Relaxed structures: LaYAl2O6

In LaYAl2O6, every La atom was replaced by Sc, Ti or Lu. Each began in the structure of LaYAl2O6, and the atoms and the lattice relaxed within its symmetry.

LuYAl2O6 (P-3m1), held on the lattice of LaYAl2O6, relaxed in PBE (VASP):
{"group": "P-3m1", "cell": {"a": 3.608, "c": 11.412}, "sites": [["Al", "2d", "1/3", "2/3", 0.2466], ["Lu", "1a", 0, 0, 0], ["O", "2c", 0, 0, 0.2461], ["O", "2d", "1/3", "2/3", 0.086], ["O", "2d", "1/3", "2/3", 0.4083], ["Y", "1b", 0, 0, 0.5]]}
